Relaxed structures: AgAlS2

In AgAlS2, one Ag atom in 9 was replaced by Na, Zr or Ta. All runs used one cell of 36 atoms, in which the atoms and the lattice relaxed.

AgAlS2 (P3m1), relaxed in HISS:
{"group": "P3m1", "cell": {"a": 3.509, "c": 6.847}, "sites": [["Ag", "1a", 0, 0, 0.9978], ["Al", "1b", "1/3", "2/3", 0.4631], ["S", "1a", 0, 0, 0.6425], ["S", "1c", "2/3", "1/3", 0.2616]]}

Na substituting for Ag in AgAlS2 (P3m1), 1 in 9, relaxed in r2SCAN:
{"group": "R3m", "cell": {"a": 10.568, "c": 20.649}, "sites": [["Ag", "3a", 0, 0, 0.0026], ["Ag", "3a", 0, 0, 0.6666], ["Ag", "18c", 0.0307, 0.3567, 0.6682], ["Al", "9b", 0.1076, 0.5538, 0.5089], ["Al", "9b", 0.1087, 0.2174, 0.5138], ["Al", "9b", 0.1095, 0.5547, 0.8478], ["Na", "3a", 0, 0, 0.3295], ["S", "3a", 0, 0, 0.1215], ["S", "3a", 0, 0, 0.4543], ["S", "3a", 0, 0, 0.7838], ["S", "9b", 0.2191, 0.4382, 0.9133], ["S", "9b", 0.2207, 0.1103, 0.9099], ["S", "9b", 0.2214, 0.4429, 0.2489], ["S", "18c", 0.0031, 0.335, 0.1183]]}

Na substituting for Ag in AgAlS2 (P3m1), 1 in 9, relaxed in PBEsol:
{"group": "R3m", "cell": {"a": 10.502, "c": 20.398}, "sites": [["Ag", "3a", 0, 0, 0.0025], ["Ag", "3a", 0, 0, 0.665], ["Ag", "18c", 0.0359, 0.3667, 0.6677], ["Al", "9b", 0.1072, 0.5536, 0.5073], ["Al", "9b", 0.1084, 0.2167, 0.5153], ["Al", "9b", 0.1084, 0.5542, 0.8482], ["Na", "3a", 0, 0, 0.33], ["S", "3a", 0, 0, 0.1216], ["S", "3a", 0, 0, 0.455], ["S", "3a", 0, 0, 0.7817], ["S", "9b", 0.218, 0.436, 0.9143], ["S", "9b", 0.2192, 0.1096, 0.9098], ["S", "9b", 0.2209, 0.4418, 0.2516], ["S", "18c", 0.0046, 0.3361, 0.1172]]}

Na substituting for Ag in AgAlS2 (P3m1), 1 in 9, relaxed in r2SCAN+rVV10:
{"group": "R3m", "cell": {"a": 10.522, "c": 20.579}, "sites": [["Ag", "3a", 0, 0, 0.0024], ["Ag", "3a", 0, 0, 0.6665], ["Ag", "18c", 0.0297, 0.3558, 0.6681], ["Al", "9b", 0.1077, 0.5538, 0.5089], ["Al", "9b", 0.1089, 0.2178, 0.5139], ["Al", "9b", 0.1096, 0.5548, 0.8478], ["Na", "3a", 0, 0, 0.3297], ["S", "3a", 0, 0, 0.1211], ["S", "3a", 0, 0, 0.4542], ["S", "3a", 0, 0, 0.7834], ["S", "9b", 0.2191, 0.4382, 0.9137], ["S", "9b", 0.2203, 0.1102, 0.91], ["S", "9b", 0.2213, 0.4426, 0.2494], ["S", "18c", 0.0032, 0.3351, 0.118]]}

Na substituting for Ag in AgAlS2 (P3m1), 1 in 9, relaxed in HSE06:
{"group": "R3m", "cell": {"a": 10.571, "c": 20.639}, "sites": [["Ag", "3a", 0, 0, 0.0014], ["Ag", "3a", 0, 0, 0.6671], ["Ag", "18c", 0.0159, 0.3431, 0.6675], ["Al", "9b", 0.1087, 0.5543, 0.5106], ["Al", "9b", 0.1098, 0.2196, 0.5136], ["Al", "9b", 0.1103, 0.5552, 0.8466], ["Na", "3a", 0, 0, 0.3301], ["S", "3a", 0, 0, 0.1203], ["S", "3a", 0, 0, 0.4553], ["S", "3a", 0, 0, 0.7852], ["S", "9b", 0.2198, 0.4395, 0.9125], ["S", "9b", 0.2213, 0.4425, 0.2482], ["S", "9b", 0.2214, 0.1107, 0.9114], ["S", "18c", 0.0021, 0.3347, 0.1187]]}

Na substituting for Ag in AgAlS2 (P3m1), 1 in 9, relaxed in HISS:
{"group": "R3m", "cell": {"a": 10.541, "c": 20.598}, "sites": [["Ag", "3a", 0, 0, 0.0014], ["Ag", "3a", 0, 0, 0.6673], ["Ag", "18c", 0.0132, 0.341, 0.6675], ["Al", "9b", 0.109, 0.5545, 0.5108], ["Al", "9b", 0.11, 0.22, 0.5134], ["Al", "9b", 0.1104, 0.5552, 0.8464], ["Na", "3a", 0, 0, 0.3303], ["S", "3a", 0, 0, 0.1203], ["S", "3a", 0, 0, 0.4555], ["S", "3a", 0, 0, 0.7855], ["S", "9b", 0.22, 0.4399, 0.9122], ["S", "9b", 0.2213, 0.4425, 0.2477], ["S", "9b", 0.2216, 0.1108, 0.9114], ["S", "18c", 0.0018, 0.3346, 0.1189]]}

Zr substituting for Ag in AgAlS2 (P3m1), 1 in 9, spin-polarized, relaxed in r2SCAN:
{"group": "R3m", "cell": {"a": 10.546, "c": 20.867}, "sites": [["Ag", "3a", 0, 0, 0.6663], ["Ag", "3a", 0, 0, 0.9991], ["Ag", "18c", 0.015, 0.3101, 0.3365], ["Al", "9b", 0.1059, 0.553, 0.182], ["Al", "9b", 0.1081, 0.2162, 0.8461], ["Al", "9b", 0.1103, 0.5551, 0.8412], ["S", "3a", 0, 0, 0.1149], ["S", "3a", 0, 0, 0.4547], ["S", "3a", 0, 0, 0.7836], ["S", "9b", 0.2133, 0.1067, 0.2438], ["S", "9b", 0.2206, 0.1103, 0.9141], ["S", "9b", 0.2215, 0.1107, 0.5788], ["S", "18c", 0.0026, 0.3355, 0.4525], ["Zr", "3a", 0, 0, 0.3337]]}

Zr substituting for Ag in AgAlS2 (P3m1), 1 in 9, spin-polarized, relaxed in PBEsol (doubtful):
{"group": "R3m", "cell": {"a": 10.496, "c": 20.531}, "sites": [["Ag", "3a", 0, 0, 0.6645], ["Ag", "3a", 0, 0, 0.9991], ["Ag", "18c", 0.0151, 0.3032, 0.3366], ["Al", "9b", 0.1066, 0.2133, 0.8466], ["Al", "9b", 0.1071, 0.5536, 0.1813], ["Al", "9b", 0.1074, 0.5537, 0.841], ["S", "3a", 0, 0, 0.1158], ["S", "3a", 0, 0, 0.4503], ["S", "3a", 0, 0, 0.7817], ["S", "9b", 0.2143, 0.1071, 0.2464], ["S", "9b", 0.2199, 0.1099, 0.58], ["S", "9b", 0.221, 0.1105, 0.9162], ["S", "18c", 0.0005, 0.3304, 0.785], ["Zr", "3a", 0, 0, 0.3292]]}

Zr substituting for Ag in AgAlS2 (P3m1), 1 in 9, spin-polarized, relaxed in r2SCAN+rVV10:
{"group": "R3m", "cell": {"a": 10.493, "c": 20.798}, "sites": [["Ag", "3a", 0, 0, 0.6667], ["Ag", "3a", 0, 0, 0.9991], ["Ag", "18c", 0.0148, 0.312, 0.3362], ["Al", "9b", 0.106, 0.553, 0.1819], ["Al", "9b", 0.1084, 0.2168, 0.8464], ["Al", "9b", 0.1102, 0.5551, 0.8411], ["S", "3a", 0, 0, 0.1147], ["S", "3a", 0, 0, 0.4548], ["S", "3a", 0, 0, 0.7839], ["S", "9b", 0.2136, 0.1068, 0.244], ["S", "9b", 0.2213, 0.1107, 0.9149], ["S", "9b", 0.2215, 0.1107, 0.579], ["S", "18c", 0.0028, 0.3357, 0.4522], ["Zr", "3a", 0, 0, 0.3339]]}

Zr substituting for Ag in AgAlS2 (P3m1), 1 in 9, spin-polarized, relaxed in HSE06:
{"group": "R3m", "cell": {"a": 10.543, "c": 20.878}, "sites": [["Ag", "3a", 0, 0, 0.6662], ["Ag", "3a", 0, 0, 0.9991], ["Ag", "18c", 0.0138, 0.3123, 0.3362], ["Al", "9b", 0.1058, 0.5529, 0.1819], ["Al", "9b", 0.1083, 0.2166, 0.846], ["Al", "9b", 0.1107, 0.5554, 0.8418], ["S", "3a", 0, 0, 0.1153], ["S", "3a", 0, 0, 0.4552], ["S", "3a", 0, 0, 0.7838], ["S", "9b", 0.2125, 0.1062, 0.2438], ["S", "9b", 0.2203, 0.1101, 0.9134], ["S", "9b", 0.2216, 0.1108, 0.5785], ["S", "18c", 0.0024, 0.3351, 0.4529], ["Zr", "3a", 0, 0, 0.3343]]}

Zr substituting for Ag in AgAlS2 (P3m1), 1 in 9, spin-polarized, relaxed in HISS:
{"group": "R3m", "cell": {"a": 10.505, "c": 20.835}, "sites": [["Ag", "3a", 0, 0, 0.6669], ["Ag", "3a", 0, 0, 0.9991], ["Ag", "18c", 0.013, 0.3163, 0.3357], ["Al", "9b", 0.106, 0.553, 0.1821], ["Al", "9b", 0.109, 0.2181, 0.846], ["Al", "9b", 0.111, 0.222, 0.1751], ["S", "3a", 0, 0, 0.1152], ["S", "3a", 0, 0, 0.4569], ["S", "3a", 0, 0, 0.7847], ["S", "9b", 0.2134, 0.1067, 0.243], ["S", "9b", 0.2207, 0.1103, 0.9132], ["S", "9b", 0.2221, 0.4442, 0.2454], ["S", "18c", 0.0023, 0.3346, 0.453], ["Zr", "3a", 0, 0, 0.3356]]}

Ta substituting for Ag in AgAlS2 (P3m1), 1 in 9, spin-polarized, relaxed in r2SCAN:
{"group": "R3m", "cell": {"a": 10.544, "c": 20.75}, "sites": [["Ag", "3a", 0, 0, 0.6656], ["Ag", "3a", 0, 0, 0.9989], ["Ag", "18c", 0.0117, 0.3038, 0.3371], ["Al", "9b", 0.1068, 0.2136, 0.8466], ["Al", "9b", 0.1078, 0.5539, 0.1809], ["Al", "9b", 0.1099, 0.555, 0.8411], ["S", "3a", 0, 0, 0.1149], ["S", "3a", 0, 0, 0.4493], ["S", "3a", 0, 0, 0.7831], ["S", "9b", 0.2077, 0.1039, 0.2453], ["S", "9b", 0.221, 0.1105, 0.5786], ["S", "9b", 0.2214, 0.1107, 0.9148], ["S", "18c", 0.0011, 0.3304, 0.7864], ["Ta", "3a", 0, 0, 0.3304]]}

Ta substituting for Ag in AgAlS2 (P3m1), 1 in 9, spin-polarized, relaxed in PBEsol (doubtful):
{"group": "R3m", "cell": {"a": 10.49, "c": 20.503}, "sites": [["Ag", "3a", 0, 0, 0.6636], ["Ag", "3a", 0, 0, 0.9979], ["Ag", "18c", 0.0086, 0.29, 0.3378], ["Al", "9b", 0.1055, 0.2111, 0.8463], ["Al", "9b", 0.1077, 0.5539, 0.182], ["Al", "9b", 0.1078, 0.5539, 0.8398], ["S", "3a", 0, 0, 0.1137], ["S", "3a", 0, 0, 0.4475], ["S", "3a", 0, 0, 0.7806], ["S", "9b", 0.2036, 0.1018, 0.2463], ["S", "9b", 0.2201, 0.1101, 0.5802], ["S", "9b", 0.2206, 0.1103, 0.9161], ["S", "18c", 0.0006, 0.3294, 0.7854], ["Ta", "3a", 0, 0, 0.3301]]}

Ta substituting for Ag in AgAlS2 (P3m1), 1 in 9, spin-polarized, relaxed in r2SCAN+rVV10:
{"group": "R3m", "cell": {"a": 10.49, "c": 20.674}, "sites": [["Ag", "3a", 0, 0, 0.666], ["Ag", "3a", 0, 0, 0.9989], ["Ag", "18c", 0.0121, 0.3066, 0.3367], ["Al", "9b", 0.1072, 0.2144, 0.847], ["Al", "9b", 0.1081, 0.554, 0.1806], ["Al", "9b", 0.1098, 0.5549, 0.841], ["S", "3a", 0, 0, 0.1147], ["S", "3a", 0, 0, 0.4495], ["S", "3a", 0, 0, 0.7835], ["S", "9b", 0.2082, 0.1041, 0.2455], ["S", "9b", 0.2211, 0.1105, 0.5788], ["S", "9b", 0.2222, 0.4443, 0.5822], ["S", "18c", 0.0011, 0.3302, 0.786], ["Ta", "3a", 0, 0, 0.3305]]}

Ta substituting for Ag in AgAlS2 (P3m1), 1 in 9, spin-polarized, relaxed in HSE06:
{"group": "R3m", "cell": {"a": 10.545, "c": 20.75}, "sites": [["Ag", "3a", 0, 0, 0.6652], ["Ag", "3a", 0, 0, 0.9991], ["Ag", "18c", 0.0119, 0.3078, 0.3368], ["Al", "9b", 0.1067, 0.2134, 0.8464], ["Al", "9b", 0.1077, 0.5539, 0.1805], ["Al", "9b", 0.1104, 0.5552, 0.8418], ["S", "3a", 0, 0, 0.1156], ["S", "3a", 0, 0, 0.4494], ["S", "3a", 0, 0, 0.7831], ["S", "9b", 0.2069, 0.1035, 0.2458], ["S", "9b", 0.221, 0.1105, 0.5782], ["S", "9b", 0.2211, 0.1105, 0.914], ["S", "18c", 0.0014, 0.3309, 0.7868], ["Ta", "3a", 0, 0, 0.3302]]}

Ta substituting for Ag in AgAlS2 (P3m1), 1 in 9, spin-polarized, relaxed in HISS:
{"group": "R3m", "cell": {"a": 10.511, "c": 20.705}, "sites": [["Ag", "3a", 0, 0, 0.6657], ["Ag", "3a", 0, 0, 0.9993], ["Ag", "18c", 0.0131, 0.3132, 0.3366], ["Al", "9b", 0.1072, 0.2143, 0.8463], ["Al", "9b", 0.1077, 0.5539, 0.1802], ["Al", "9b", 0.111, 0.5555, 0.8422], ["S", "3a", 0, 0, 0.1161], ["S", "3a", 0, 0, 0.4498], ["S", "3a", 0, 0, 0.7837], ["S", "9b", 0.2079, 0.1039, 0.2458], ["S", "9b", 0.2209, 0.1105, 0.5779], ["S", "9b", 0.2212, 0.1106, 0.9137], ["S", "18c", 0.0016, 0.3313, 0.787], ["Ta", "3a", 0, 0, 0.3305]]}
